Crystal record: Li2Nb2Se3O (P3m1)

Li2Nb2Se3O was built from Li2Nb2Se3S (P3m1) by replacing S by O.

How was it computed?
We optimised the atoms and lattice with plane-wave HSE06 in our DFT code, keeping the symmetry. We then ran RPA@r2SCAN (VASP) on the result. For comparison we relaxed it with r2SCAN (our DFT code).

Computing times, on virtual CPUs of a shared Intel Xeon server
Method | k-points | One run
HSE06 (our DFT code) | 8×8×2 | 1.8 min on 2 CPUs
r2SCAN (our DFT code) | 8×8×2 | 58 s on 1 CPU
MS-PBEl (VASP) | 8×8×2 | not given
RPA@r2SCAN (VASP) | n/a | not given
One run is the wall time to compute the 8-atom cell from scratch, at fixed geometry with those k-points, plus any analysis of its bands, orbitals and charges, which differs between methods. The RPA's time for a cell covers about twenty starts of its program, on the primitive cell and several k-meshes, which count as one run.

A machine-learned potential finds that this structure, once disturbed, distorts and gains at least 30 meV per atom. The RPA's numerical error is about 5 meV per atom in a crystal with a clear gap and 15 in one without, or at times three times that, so it doesn't resolve smaller differences.

What does the calculation predict?
Property | Method and value
Band gap (eV) | HSE06 gives 1.13, r2SCAN gives 0.79
Formation energy (eV/atom) | HSE06 gives −1.358, r2SCAN gives −1.383, RPA@r2SCAN gives −1.387
Volume per atom (Å³) | HSE06 gives 15.68, r2SCAN gives 15.96
Harmonic-mean electron mass (m_e) | r2SCAN gives 0.633
Harmonic-mean hole mass (m_e) | r2SCAN gives 0.88
Highest TO phonon at Γ (cm⁻¹) | HSE06 gives 502, r2SCAN gives 485

In HSE06 the gap is indirect.

What is known of its stability?
At 0 K, HSE06 finds it unstable, with imaginary vibration at the zone centre (down to 84i cm⁻¹).

Where are the atoms?
The crystal is trigonal (P3m1). Its primitive cell in POSCAR format:
Li2Nb2Se3O
1.0
3.3131 0 0
-1.6565 2.8692 0
0 0 13.1991
Li O Se Nb
2 1 3 2
Direct
0 0 0.0133
0 0 0.4844
0.6667 0.3333 0.1236
0.3333 0.6667 0.6173
0.3333 0.6667 0.8767
0.6667 0.3333 0.3454
0 0 0.2168
0 0 0.7472